Relaxed structures: ScHf2Zr4Ti

In ScHf2Zr4Ti, one Ti atom in 4 was replaced by Mg, V or Pb. All runs used one cell of 32 atoms, in which the atoms and the lattice relaxed.

ScHf2Zr4Ti (P4/mmm), relaxed in PBEsol:
{"group": "P4/mmm", "cell": {"a": 4.407, "c": 8.807}, "sites": [["Hf", "1b", 0, 0, 0.5], ["Hf", "1c", 0.5, 0.5, 0], ["Sc", "1a", 0, 0, 0], ["Ti", "1d", 0.5, 0.5, 0.5], ["Zr", "4i", 0, 0.5, 0.257]]}

Mg substituting for Ti in ScHf2Zr4Ti (P4/mmm), 1 in 4, relaxed in PBEsol:
{"group": "I4/mmm", "cell": {"a": 8.83, "c": 17.66}, "sites": [["Hf", "4d", 0, 0.5, 0.25], ["Hf", "4e", 0, 0, 0.2485], ["Hf", "8h", 0.2455, 0.2455, 0], ["Mg", "2b", 0, 0, 0.5], ["Sc", "8f", 0.25, 0.25, 0.25], ["Ti", "2a", 0, 0, 0], ["Ti", "4c", 0, 0.5, 0], ["Zr", "16n", 0, 0.2501, 0.1219], ["Zr", "16n", 0, 0.2542, 0.377]]}

Mg substituting for Ti in ScHf2Zr4Ti (P4/mmm), 1 in 4, relaxed in r2SCAN:
{"group": "I4/mmm", "cell": {"a": 8.947, "c": 18.0}, "sites": [["Hf", "4d", 0, 0.5, 0.25], ["Hf", "4e", 0, 0, 0.249], ["Hf", "8h", 0.2441, 0.2441, 0], ["Mg", "2b", 0, 0, 0.5], ["Sc", "8f", 0.25, 0.25, 0.25], ["Ti", "2a", 0, 0, 0], ["Ti", "4c", 0, 0.5, 0], ["Zr", "16n", 0, 0.2522, 0.121], ["Zr", "16n", 0, 0.2541, 0.3767]]}

V substituting for Ti in ScHf2Zr4Ti (P4/mmm), 1 in 4, spin-polarized, relaxed in PBEsol:
{"group": "I4/mmm", "cell": {"a": 8.805, "c": 17.564}, "sites": [["Hf", "4d", 0, 0.5, 0.25], ["Hf", "4e", 0, 0, 0.2495], ["Hf", "8h", 0.2497, 0.2497, 0], ["Sc", "8f", 0.25, 0.25, 0.25], ["Ti", "2a", 0, 0, 0], ["Ti", "4c", 0, 0.5, 0], ["V", "2b", 0, 0, 0.5], ["Zr", "16n", 0, 0.2476, 0.3796], ["Zr", "16n", 0, 0.2506, 0.1216]]}

V substituting for Ti in ScHf2Zr4Ti (P4/mmm), 1 in 4, spin-polarized, relaxed in r2SCAN:
{"group": "I4/mmm", "cell": {"a": 8.968, "c": 17.815}, "sites": [["Hf", "4d", 0, 0.5, 0.25], ["Hf", "4e", 0, 0, 0.2504], ["Hf", "8h", 0.2436, 0.2436, 0], ["Sc", "8f", 0.25, 0.25, 0.25], ["Ti", "2a", 0, 0, 0], ["Ti", "4c", 0, 0.5, 0], ["V", "2b", 0, 0, 0.5], ["Zr", "16n", 0, 0.2485, 0.379], ["Zr", "16n", 0, 0.2525, 0.1213]]}

Pb substituting for Ti in ScHf2Zr4Ti (P4/mmm), 1 in 4, relaxed in PBEsol:
{"group": "I4/mmm", "cell": {"a": 8.851, "c": 17.676}, "sites": [["Hf", "4d", 0, 0.5, 0.25], ["Hf", "4e", 0, 0, 0.2466], ["Hf", "8h", 0.2451, 0.2451, 0], ["Pb", "2b", 0, 0, 0.5], ["Sc", "8f", 0.25, 0.25, 0.25], ["Ti", "2a", 0, 0, 0], ["Ti", "4c", 0, 0.5, 0], ["Zr", "16n", 0, 0.2488, 0.1222], ["Zr", "16n", 0, 0.2547, 0.3779]]}

Pb substituting for Ti in ScHf2Zr4Ti (P4/mmm), 1 in 4, relaxed in r2SCAN:
{"group": "I4/mmm", "cell": {"a": 8.958, "c": 18.032}, "sites": [["Hf", "4d", 0, 0.5, 0.25], ["Hf", "4e", 0, 0, 0.2466], ["Hf", "8h", 0.2444, 0.2444, 0], ["Pb", "2b", 0, 0, 0.5], ["Sc", "8f", 0.25, 0.25, 0.25], ["Ti", "2a", 0, 0, 0], ["Ti", "4c", 0, 0.5, 0], ["Zr", "16n", 0, 0.2505, 0.1214], ["Zr", "16n", 0, 0.2544, 0.3779]]}
